Relaxed structures: MoSTe

In MoSTe, one S atom in 8 was replaced by N, Br or Sb. All runs used one cell of 24 atoms, in which the atoms and the lattice relaxed.

N substituting for S in MoSTe (Pnma), 1 in 8, spin-polarized, relaxed in r2SCAN+D3(BJ):
24
Lattice="-0.0203 3.3292 5.6827 -0.0203 -3.3292 5.6827 13.9438 0 -0.0481" pbc="T T T"
Te 8.445 -0.829 1.891
S 11.794 -0.819 1.891
Mo 3.491 -0.832 2.79
Mo 10.387 0.832 2.958
S 2.039 0.832 3.724
Te 5.43 0.832 3.758
Te 12.487 0.832 4.733
S 8.979 -2.497 4.76
Te 12.306 -2.497 4.751
N 9.528 0.832 4.754
Mo 3.46 -2.497 5.627
Mo 10.38 -0.725 5.626
Mo 3.457 0.832 5.63
Mo 10.38 2.389 5.626
Te 1.519 -0.835 6.579
S 4.902 -0.833 6.576
Te 1.519 2.5 6.579
S 4.902 2.497 6.576
Te 8.425 -0.836 7.574
S 11.774 -0.846 7.574
Mo 3.471 -0.833 8.472
Mo 10.347 0.832 8.523
S 2.012 0.832 9.407
Te 5.403 0.832 9.426

N substituting for S in MoSTe (Pnma), 1 in 8, spin-polarized, relaxed in rVV10:
24
Lattice="-0.0215 3.3873 5.7597 -0.0215 -3.3873 5.7597 14.0152 0 -0.0515" pbc="T T T"
Te 8.457 -0.842 1.871
S 11.861 -0.835 1.862
Mo 3.509 -0.846 2.878
Mo 10.442 0.847 2.939
S 2.041 0.847 3.823
Te 5.489 0.847 3.86
Te 12.586 0.847 4.74
S 9.019 -2.54 4.777
Te 12.399 -2.54 4.762
N 9.582 0.847 4.773
Mo 10.427 -0.734 5.646
Mo 10.427 2.427 5.646
Mo 3.475 -2.54 5.753
Mo 3.473 0.847 5.756
Te 1.494 -0.849 6.718
S 4.932 -0.847 6.714
Te 1.494 2.543 6.718
S 4.932 2.541 6.714
Te 8.435 -0.852 7.631
S 11.839 -0.859 7.622
Mo 3.487 -0.847 8.638
Mo 10.397 0.847 8.585
S 2.011 0.847 9.583
Te 5.459 0.847 9.604

N substituting for S in MoSTe (Pnma), 1 in 8, spin-polarized, relaxed in r2SCAN+rVV10:
24
Lattice="-0.0238 3.3342 5.6889 -0.0238 -3.3342 5.6889 14.029 0 -0.0566" pbc="T T T"
Te 8.503 -0.83 1.882
S 11.856 -0.82 1.882
Mo 3.512 -0.833 2.796
Mo 10.447 0.834 2.951
S 2.059 0.834 3.731
Te 5.453 0.834 3.765
Te 12.366 -2.501 4.747
N 9.588 0.834 4.749
Te 12.549 0.834 4.729
S 9.037 -2.501 4.753
Mo 3.48 -2.501 5.636
Mo 10.438 -0.725 5.621
Mo 3.478 0.834 5.639
Mo 10.438 2.392 5.621
Te 1.538 -0.836 6.587
S 4.922 -0.834 6.588
Te 1.538 2.503 6.587
S 4.922 2.501 6.588
Te 8.48 -0.837 7.571
S 11.832 -0.848 7.571
Mo 3.488 -0.834 8.484
Mo 10.404 0.834 8.521
S 2.028 0.834 9.419
Te 5.422 0.834 9.439

Br substituting for S in MoSTe (Pnma), 1 in 8, relaxed in r2SCAN+D3(BJ):
24
Lattice="0.0326 3.3476 5.7573 0.0326 -3.3476 5.7573 13.9043 0 0.0782" pbc="T T T"
Te 8.508 -0.851 2.191
S 11.928 -0.826 2.178
Mo 3.493 -0.839 2.693
Mo 10.46 0.837 3.073
Te 5.412 0.837 3.641
S 2.054 0.837 3.661
Te 12.426 -2.511 5.038
Te 12.349 0.837 5.036
S 9.048 -2.511 5.055
Br 8.817 0.837 5.077
Mo 3.498 -2.511 5.576
Mo 3.499 0.837 5.572
Mo 10.499 -0.891 6.061
Mo 10.499 2.565 6.061
S 4.951 -0.835 6.525
S 4.951 2.509 6.525
Te 1.582 -0.836 6.551
Te 1.582 2.51 6.551
Te 8.54 -0.823 7.948
S 11.96 -0.848 7.935
Mo 3.525 -0.834 8.451
Mo 10.507 0.837 8.88
S 2.089 0.837 9.422
Te 5.456 0.837 9.413

Br substituting for S in MoSTe (Pnma), 1 in 8, relaxed in rVV10:
24
Lattice="0.036 3.4041 5.8392 0.036 -3.4041 5.8392 14.0053 0 0.0868" pbc="T T T"
Te 8.55 -0.862 2.195
S 12.029 -0.84 2.182
Mo 3.515 -0.854 2.765
Mo 10.544 0.851 3.091
S 2.06 0.851 3.747
Te 5.472 0.851 3.725
S 9.112 -2.553 5.102
Te 12.552 -2.553 5.08
Br 8.868 0.851 5.126
Te 12.471 0.851 5.081
Mo 3.523 -2.553 5.689
Mo 3.523 0.851 5.686
Mo 10.585 -0.909 6.121
Mo 10.585 2.611 6.121
Te 1.568 -0.85 6.679
S 4.994 -0.849 6.651
Te 1.568 2.552 6.679
S 4.994 2.551 6.651
S 12.065 -0.862 8.021
Te 8.586 -0.84 8.034
Mo 3.551 -0.848 8.605
Mo 10.593 0.851 8.98
S 2.098 0.851 9.59
Te 5.523 0.851 9.58

Br substituting for S in MoSTe (Pnma), 1 in 8, relaxed in r2SCAN+rVV10:
24
Lattice="0.0322 3.3521 5.7641 0.0322 -3.3521 5.7641 13.9942 0 0.0767" pbc="T T T"
Te 8.573 -0.852 2.195
S 11.997 -0.827 2.181
Mo 3.515 -0.84 2.694
Mo 10.527 0.838 3.077
Te 5.437 0.838 3.643
S 2.075 0.838 3.663
Te 12.494 -2.514 5.047
Te 12.416 0.838 5.044
S 9.114 -2.514 5.062
Br 8.883 0.838 5.082
Mo 3.521 -2.514 5.579
Mo 3.521 0.838 5.577
Mo 10.565 -0.892 6.07
Mo 10.565 2.569 6.07
S 4.975 -0.837 6.531
S 4.975 2.513 6.531
Te 1.603 -0.837 6.555
Te 1.603 2.514 6.555
S 12.029 -0.849 7.945
Te 8.605 -0.824 7.959
Mo 3.547 -0.836 8.458
Mo 10.574 0.838 8.891
S 2.109 0.838 9.43
Te 5.479 0.838 9.42

Sb substituting for S in MoSTe (Pnma), 1 in 8, relaxed in r2SCAN+D3(BJ):
24
Lattice="0.0849 3.3613 5.7448 0.0849 -3.3613 5.7448 13.9498 0 0.2039" pbc="T T T"
Te 8.645 -0.835 2.342
S 11.996 -0.839 2.31
Mo 3.493 -0.844 2.667
Mo 10.588 0.84 3.269
S 2.074 0.84 3.643
Te 5.417 0.84 3.586
Te 12.573 -2.521 5.146
S 9.181 -2.521 5.21
Te 12.499 0.84 5.151
Sb 8.667 0.84 5.261
Mo 3.526 -2.521 5.548
Mo 3.53 0.84 5.54
Mo 10.652 -0.875 6.143
Mo 10.652 2.556 6.143
Te 1.62 -0.837 6.532
S 4.988 -0.838 6.478
Te 1.62 2.518 6.532
S 4.988 2.519 6.478
Te 8.73 -0.846 8.087
S 12.081 -0.842 8.055
Mo 3.578 -0.836 8.412
Mo 10.659 0.84 9.034
S 2.162 0.84 9.396
Te 5.517 0.84 9.358

Sb substituting for S in MoSTe (Pnma), 1 in 8, relaxed in rVV10:
24
Lattice="0.1016 3.4188 5.8292 0.1016 -3.4188 5.8292 14.0762 0 0.2455" pbc="T T T"
S 12.119 -0.853 2.347
Te 8.716 -0.849 2.388
Mo 3.528 -0.86 2.738
Mo 10.699 0.855 3.325
S 2.095 0.855 3.731
Te 5.49 0.855 3.664
Te 12.73 -2.564 5.222
Te 12.652 0.855 5.229
S 9.276 -2.564 5.298
Sb 8.742 0.855 5.351
Mo 3.57 -2.564 5.662
Mo 3.573 0.855 5.654
Mo 10.771 -0.89 6.237
Mo 10.771 2.6 6.237
S 5.052 -0.852 6.601
S 5.052 2.561 6.601
Te 1.626 -0.852 6.666
Te 1.626 2.561 6.666
Te 8.817 -0.861 8.218
S 12.22 -0.856 8.176
Mo 3.629 -0.85 8.567
Mo 10.785 0.855 9.176
Te 5.61 0.855 9.523
S 2.201 0.855 9.57

Sb substituting for S in MoSTe (Pnma), 1 in 8, relaxed in r2SCAN+rVV10:
24
Lattice="0.0874 3.3649 5.7536 0.0874 -3.3649 5.7536 14.06 0 0.2087" pbc="T T T"
S 12.085 -0.84 2.322
Te 8.729 -0.837 2.357
Mo 3.519 -0.845 2.667
Mo 10.675 0.841 3.282
S 2.098 0.841 3.645
Te 5.446 0.841 3.586
S 9.269 -2.524 5.229
Te 12.661 -2.524 5.164
Te 12.589 0.841 5.167
Sb 8.751 0.841 5.276
Mo 3.557 0.841 5.544
Mo 3.553 -2.524 5.551
Mo 10.74 -0.874 6.163
Mo 10.74 2.556 6.163
Te 1.646 -0.838 6.538
S 5.016 -0.839 6.483
Te 1.646 2.521 6.538
S 5.016 2.522 6.483
Te 8.817 -0.846 8.11
S 12.173 -0.842 8.075
Mo 3.607 -0.838 8.42
Mo 10.75 0.841 9.057
S 2.189 0.841 9.406
Te 5.548 0.841 9.365
